Relaxed structures: PtSbS

Hydrostatic pressure was applied to PtSbS. The atoms and the lattice relaxed at each pressure.

PtSbS (P213), relaxed in r2SCAN (VASP):
{"group": "P2_13", "cell": {"a": 6.243}, "sites": [["Pt", "4a", 0.2426, 0.7426, 0.7574], ["S", "4a", 0.1378, 0.3622, 0.6378], ["Sb", "4a", 0.1283, 0.8717, 0.3717]]}

PtSbS (P213), relaxed in PBEsol (VASP):
{"group": "P2_13", "cell": {"a": 6.177}, "sites": [["Pt", "4a", 0.2369, 0.7369, 0.7631], ["S", "4a", 0.1376, 0.3624, 0.6376], ["Sb", "4a", 0.1237, 0.8763, 0.3763]]}

PtSbS (P213), relaxed in LDA (Quantum ESPRESSO):
{"group": "P2_13", "cell": {"a": 6.134}, "sites": [["Pt", "4a", 0.2357, 0.7357, 0.7643], ["S", "4a", 0.1377, 0.3623, 0.6377], ["Sb", "4a", 0.1231, 0.8769, 0.3769]]}

PtSbS (P213), relaxed in MS-PBEl (VASP):
{"group": "P2_13", "cell": {"a": 6.212}, "sites": [["Pt", "4a", 0.24, 0.74, 0.76], ["S", "4a", 0.1373, 0.3627, 0.6373], ["Sb", "4a", 0.1251, 0.8749, 0.3749]]}

PtSbS (P213), relaxed in LAK (VASP):
{"group": "P2_13", "cell": {"a": 6.387}, "sites": [["Pt", "4a", 0.2489, 0.2489, 0.2489], ["S", "4a", 0.14, 0.36, 0.64], ["Sb", "4a", 0.1335, 0.8665, 0.3665]]}

PtSbS (P213), relaxed in HSE06 (our DFT code):
{"group": "P2_13", "cell": {"a": 6.207}, "sites": [["Pt", "4a", 0.24, 0.74, 0.76], ["S", "4a", 0.1395, 0.3605, 0.6395], ["Sb", "4a", 0.1266, 0.8734, 0.3734]]}

PtSbS (P213), relaxed in vdW-DF2 (SIESTA):
{"group": "P2_13", "cell": {"a": 6.557}, "sites": [["Pt", "4a", 0.2446, 0.7446, 0.7554], ["S", "4a", 0.1368, 0.3632, 0.6368], ["Sb", "4a", 0.1313, 0.8687, 0.3687]]}

PtSbS (P213), at 2 GPa, relaxed in r2SCAN (VASP):
{"group": "P2_13", "cell": {"a": 6.207}, "sites": [["Pt", "4a", 0.2414, 0.7414, 0.7586], ["S", "4a", 0.1379, 0.3621, 0.6379], ["Sb", "4a", 0.1274, 0.8726, 0.3726]]}

PtSbS (P213), at 2 GPa, relaxed in PBEsol (VASP):
{"group": "P2_13", "cell": {"a": 6.144}, "sites": [["Pt", "4a", 0.236, 0.736, 0.764], ["S", "4a", 0.138, 0.362, 0.638], ["Sb", "4a", 0.1227, 0.8773, 0.3773]]}

PtSbS (P213), at 2 GPa, relaxed in LDA (Quantum ESPRESSO):
{"group": "P2_13", "cell": {"a": 6.104}, "sites": [["Pt", "4a", 0.2348, 0.7348, 0.7652], ["S", "4a", 0.138, 0.362, 0.638], ["Sb", "4a", 0.1221, 0.8779, 0.3779]]}

PtSbS (P213), at 2 GPa, relaxed in MS-PBEl (VASP):
{"group": "P2_13", "cell": {"a": 6.175}, "sites": [["Pt", "4a", 0.2386, 0.7386, 0.7614], ["S", "4a", 0.1377, 0.3623, 0.6377], ["Sb", "4a", 0.1238, 0.8762, 0.3762]]}

PtSbS (P213), at 2 GPa, relaxed in HSE06 (our DFT code):
{"group": "P2_13", "cell": {"a": 6.172}, "sites": [["Pt", "4a", 0.2388, 0.7388, 0.7612], ["S", "4a", 0.1395, 0.3605, 0.6395], ["Sb", "4a", 0.1257, 0.8743, 0.3743]]}

PtSbS (P213), at 4 GPa, relaxed in r2SCAN (VASP):
{"group": "P2_13", "cell": {"a": 6.174}, "sites": [["Pt", "4a", 0.2403, 0.7403, 0.7597], ["S", "4a", 0.1381, 0.3619, 0.6381], ["Sb", "4a", 0.1266, 0.8734, 0.3734]]}

PtSbS (P213), at 4 GPa, relaxed in PBEsol (VASP):
{"group": "P2_13", "cell": {"a": 6.113}, "sites": [["Pt", "4a", 0.2349, 0.7349, 0.7651], ["S", "4a", 0.1383, 0.3617, 0.6383], ["Sb", "4a", 0.1218, 0.8782, 0.3782]]}

PtSbS (P213), at 4 GPa, relaxed in LDA (Quantum ESPRESSO):
{"group": "P2_13", "cell": {"a": 6.075}, "sites": [["Pt", "4a", 0.2339, 0.7339, 0.7661], ["S", "4a", 0.1383, 0.3617, 0.6383], ["Sb", "4a", 0.1213, 0.8787, 0.3787]]}

PtSbS (P213), at 4 GPa, relaxed in MS-PBEl (VASP):
{"group": "P2_13", "cell": {"a": 6.142}, "sites": [["Pt", "4a", 0.2374, 0.7374, 0.7626], ["S", "4a", 0.1379, 0.3621, 0.6379], ["Sb", "4a", 0.1228, 0.8772, 0.3772]]}

PtSbS (P213), at 4 GPa, relaxed in HSE06 (our DFT code):
{"group": "P2_13", "cell": {"a": 6.141}, "sites": [["Pt", "4a", 0.2378, 0.7378, 0.7622], ["S", "4a", 0.1398, 0.3602, 0.6398], ["Sb", "4a", 0.1247, 0.8753, 0.3753]]}

PtSbS (P213), at 6 GPa, relaxed in r2SCAN (VASP):
{"group": "P2_13", "cell": {"a": 6.143}, "sites": [["Pt", "4a", 0.2393, 0.7393, 0.7607], ["S", "4a", 0.1382, 0.3618, 0.6382], ["Sb", "4a", 0.1258, 0.8742, 0.3742]]}

PtSbS (P213), at 6 GPa, relaxed in PBEsol (VASP):
{"group": "P2_13", "cell": {"a": 6.085}, "sites": [["Pt", "4a", 0.2341, 0.7341, 0.7659], ["S", "4a", 0.1386, 0.3614, 0.6386], ["Sb", "4a", 0.1209, 0.8791, 0.3791]]}

PtSbS (P213), at 6 GPa, relaxed in LDA (Quantum ESPRESSO):
{"group": "P2_13", "cell": {"a": 6.049}, "sites": [["Pt", "4a", 0.2332, 0.7332, 0.7668], ["S", "4a", 0.1386, 0.3614, 0.6386], ["Sb", "4a", 0.1205, 0.8795, 0.3795]]}

PtSbS (P213), at 6 GPa, relaxed in MS-PBEl (VASP):
{"group": "P2_13", "cell": {"a": 6.111}, "sites": [["Pt", "4a", 0.2364, 0.7364, 0.7636], ["S", "4a", 0.1383, 0.3617, 0.6383], ["Sb", "4a", 0.1217, 0.8783, 0.3783]]}

PtSbS (P213), at 6 GPa, relaxed in LAK (VASP):
{"group": "P2_13", "cell": {"a": 6.257}, "sites": [["Pt", "4a", 0.2462, 0.7462, 0.7538], ["S", "4a", 0.1397, 0.3603, 0.6397], ["Sb", "4a", 0.1303, 0.8697, 0.3697]]}

PtSbS (P213), at 6 GPa, relaxed in HSE06 (our DFT code):
{"group": "P2_13", "cell": {"a": 6.111}, "sites": [["Pt", "4a", 0.2369, 0.7369, 0.7631], ["S", "4a", 0.14, 0.36, 0.64], ["Sb", "4a", 0.1238, 0.8762, 0.3762]]}

PtSbS (P213), at 6 GPa, relaxed in vdW-DF2 (SIESTA):
{"group": "P2_13", "cell": {"a": 6.406}, "sites": [["Pt", "4a", 0.2409, 0.7409, 0.7591], ["S", "4a", 0.1365, 0.3635, 0.6365], ["Sb", "4a", 0.1288, 0.8712, 0.3712]]}
